Computed properties of AuLi2F3 (I4/mmm)

This crystal was derived from NaLi2F3 (I4/mmm; itself made from LiF by substitution) by replacing Na by Au.

How was it computed?
Structure relaxed by PBE in the program VASP. Relaxed separately: the machine-learned potential PET-MAD-S 1.6.

Computing times, on virtual CPUs of a shared server
Method | k-points | One run
PBE (VASP) | 12×12×12 | 4 min on 2 CPUs
PET-MAD-S 1.6 | n/a | under 1 s on 1 CPU
One run is the wall time to compute the 6-atom cell from scratch, at fixed geometry with those k-points, plus any analysis of its bands, orbitals and charges, which differs between methods.

A machine-learned potential finds that this structure, once disturbed, distorts and gains at least 226 meV per atom. The density of states is a broadened average over interpolated bands, and can be 20% or more from the value at the Fermi level itself.

Where are the atoms?
{"space_group": "I4/mmm (No. 139)", "abc_angstrom": [3.21, 3.21, 16.044], "angles": [90, 90, 90], "sites": [["Li", "4e", 0, 0, 0.3064], ["F", "2b", 0, 0, 0.5], ["F", "4e", 0, 0, 0.19], ["Au", "2a", 0, 0, 0]]}

What is known of its stability?
At 0 K, PET-MAD-S 1.6 finds it unstable, with imaginary vibration at the zone centre (down to 183i cm⁻¹).

What does the calculation predict?
Method | Formation energy (eV/atom) | Volume per atom (Å³) | Density of states at E_F (states/eV per atom)
PBE | −1.872 | 13.78 | 0.12
PET-MAD-S 1.6 | −2.047 | 12.59 | n/a

It has no band gap in PBE, and the states at the Fermi level are mainly Au d and F p.